Relaxed structures: PtTe5

In PtTe5, a fraction x of the Pt atoms was replaced by Pd. Every composition used one cell of 12 atoms with 2 of these sites, and the atoms and the lattice relaxed.

PtTe5 (P-1), relaxed in r2SCAN (our DFT code):
{"group": "P-1", "cell": {"a": 4.102, "b": 6.655, "c": 7.464, "alpha": 105.14, "beta": 104.81, "gamma": 104.79}, "sites": [["Pt", "1a", 0, 0, 0], ["Te", "1g", 0, 0.5, 0.5], ["Te", "2i", 0.2649, 0.4622, 0.1416], ["Te", "2i", 0.3839, 0.9927, 0.7504]]}

PtTe5 (P-1), relaxed in PBEsol (our DFT code):
{"group": "P-1", "cell": {"a": 4.063, "b": 6.566, "c": 7.256, "alpha": 102.06, "beta": 105.79, "gamma": 107.04}, "sites": [["Pt", "1a", 0, 0, 0], ["Te", "1g", 0, 0.5, 0.5], ["Te", "2i", 0.2901, 0.4627, 0.1455], ["Te", "2i", 0.3785, 0.0021, 0.7454]]}

PtTe5 (P-1), relaxed in BEEF-vdW (VASP):
{"group": "P-1", "cell": {"a": 4.165, "b": 6.751, "c": 7.492, "alpha": 104.57, "beta": 105.14, "gamma": 105.36}, "sites": [["Pt", "1a", 0, 0, 0], ["Te", "1g", 0, 0.5, 0.5], ["Te", "2i", 0.2692, 0.4632, 0.1428], ["Te", "2i", 0.3814, 0.9936, 0.748]]}

PtTe5 (P-1), relaxed in HSE06 (our DFT code):
{"group": "P-1", "cell": {"a": 4.125, "b": 6.636, "c": 7.46, "alpha": 109.62, "beta": 103.9, "gamma": 99.25}, "sites": [["Pt", "1a", 0, 0, 0], ["Te", "1g", 0, 0.5, 0.5], ["Te", "2i", 0.2324, 0.4453, 0.1357], ["Te", "2i", 0.387, 0.9773, 0.7489]]}

PdPtTe10 (P-1), relaxed in PBEsol (our DFT code):
{"group": "P-1", "cell": {"a": 6.567, "b": 7.19, "c": 8.167, "alpha": 105.95, "beta": 107.13, "gamma": 102.22}, "sites": [["Pd", "1a", 0, 0, 0], ["Pt", "1b", 0, 0, 0.5], ["Te", "1e", 0.5, 0.5, 0], ["Te", "1h", 0.5, 0.5, 0.5], ["Te", "2i", 0.0002, 0.742, 0.1899], ["Te", "2i", 0.0033, 0.7409, 0.6872], ["Te", "2i", 0.4615, 0.1454, 0.6442], ["Te", "2i", 0.4658, 0.1464, 0.1461]]}

PdPtTe10 (P-1), relaxed in BEEF-vdW (VASP):
{"group": "P-1", "cell": {"a": 6.754, "b": 7.408, "c": 8.391, "alpha": 105.45, "beta": 106.07, "gamma": 103.9}, "sites": [["Pd", "1a", 0, 0, 0], ["Pt", "1b", 0, 0, 0.5], ["Te", "1e", 0.5, 0.5, 0], ["Te", "1h", 0.5, 0.5, 0.5], ["Te", "2i", 0.0013, 0.2556, 0.3108], ["Te", "2i", 0.008, 0.256, 0.8092], ["Te", "2i", 0.4599, 0.1429, 0.6341], ["Te", "2i", 0.4735, 0.1457, 0.1398]]}

PdPtTe10 (P-1), relaxed in HSE06 (our DFT code) (doubtful: the cells may differ in a second way, such as a distortion that only some of them made, so their differences needn't come from the stated change):
{"group": "P-1", "cell": {"a": 6.583, "b": 7.346, "c": 8.189, "alpha": 104.7, "beta": 105.06, "gamma": 102.05}, "sites": [["Pd", "1a", 0, 0, 0], ["Pt", "1b", 0, 0, 0.5], ["Te", "1e", 0.5, 0.5, 0], ["Te", "1h", 0.5, 0.5, 0.5], ["Te", "2i", 0.0205, 0.2512, 0.8154], ["Te", "2i", 0.0242, 0.7574, 0.7031], ["Te", "2i", 0.4428, 0.1417, 0.618], ["Te", "2i", 0.498, 0.843, 0.8548]]}

PdTe5 (P-1), relaxed in r2SCAN (our DFT code):
{"group": "P-1", "cell": {"a": 4.15, "b": 6.669, "c": 7.302, "alpha": 103.96, "beta": 105.44, "gamma": 106.19}, "sites": [["Pd", "1a", 0, 0, 0], ["Te", "1g", 0, 0.5, 0.5], ["Te", "2i", 0.275, 0.4693, 0.1449], ["Te", "2i", 0.3825, 0.9965, 0.7439]]}

PdTe5 (P-1), relaxed in PBEsol (our DFT code):
{"group": "P-1", "cell": {"a": 4.105, "b": 6.575, "c": 7.113, "alpha": 102.11, "beta": 106.21, "gamma": 107.32}, "sites": [["Pd", "1a", 0, 0, 0], ["Te", "1g", 0, 0.5, 0.5], ["Te", "2i", 0.2912, 0.4644, 0.147], ["Te", "2i", 0.377, 0.0028, 0.7381]]}

PdTe5 (P-1), relaxed in BEEF-vdW (VASP):
{"group": "P-1", "cell": {"a": 4.234, "b": 6.768, "c": 7.317, "alpha": 103.56, "beta": 105.78, "gamma": 106.53}, "sites": [["Pd", "1a", 0, 0, 0], ["Te", "1g", 0, 0.5, 0.5], ["Te", "2i", 0.2763, 0.4697, 0.1462], ["Te", "2i", 0.3811, 0.9971, 0.7409]]}
